Crystal record: RbK3S2 (P-4m2)

This crystal was derived from RbK3O2 (P-4m2) by replacing O by S.

The geometry is from r2SCAN (VASP, 520 eV cutoff) under symmetry constraints. Single-point runs followed with the hybrid HSE06 (VASP).

Computing times, on virtual CPUs of a shared Intel Xeon server
Method | k-points | One run
r2SCAN (VASP) | 5×5×4 | 2.6 min on 1 CPU
r2SCAN+rVV10 (VASP) | 5×5×4 | 5.3 min on 1 CPU
B1WC (VASP) | 3×3×2 | 1.7 min on 2 CPUs
HSE06 (VASP) | 3×3×2 | 2.2 min on 2 CPUs
One run is the wall time to compute the 6-atom cell from scratch, at fixed geometry with those k-points, plus any analysis of its bands, orbitals and charges, which differs between methods.

The formation energy's elemental references include the S8 molecule. For the thermal conductivity, force constants were fitted to randomly displaced supercells, with k-meshes of their own, for the phonons' Boltzmann equation with three-phonon, four-phonon and isotope scattering. The crystal is perfect, ordered and at its 0 K volume, and conduction and scattering by electrons are left out. With r2SCAN or PBEsol, half of about 90 measured crystals came within a fifth and nine in ten within a factor of 2, not counting the softest and most anharmonic, for which no value is given. Heat that tunnels between modes is added, by Wigner's formula. Where no program gave Born charges under r2SCAN, PBEsol's were used, which in eleven tests changed a value by up to 4%. Where vibrations are sensitive to thermal motion, as here, PBEsol has typically come out a sixth too low. A random alloy can conduct several times less than an ordered one, and tens of times less if its masses differ widely. A learned potential lacks long-range dipole forces, and is typically 10 to 25% from DFT.

Tetragonal, P-4m2 (No. 115), with a = 5.308 Å, c = 7.506 Å
S 2g (0, 1/2, 0.257)
K 1b (1/2, 1/2, 0), 1c (1/2, 1/2, 1/2), 1d (0, 0, 1/2)
Rb 1a (0, 0, 0)

Band gap (eV): r2SCAN gives 2.56, HSE06 gives 3.12
Formation energy (eV/atom): r2SCAN gives −1.246
Volume per atom (Å³): r2SCAN gives 35.25
Mean lattice thermal conductivity at 300 K (W/(m K)): r2SCAN gives 1.98

In r2SCAN the gap is indirect; the valence edge is mainly S p; the conduction edge is mainly S s and K s.

At 0 K, r2SCAN finds no imaginary vibration at the zone centre.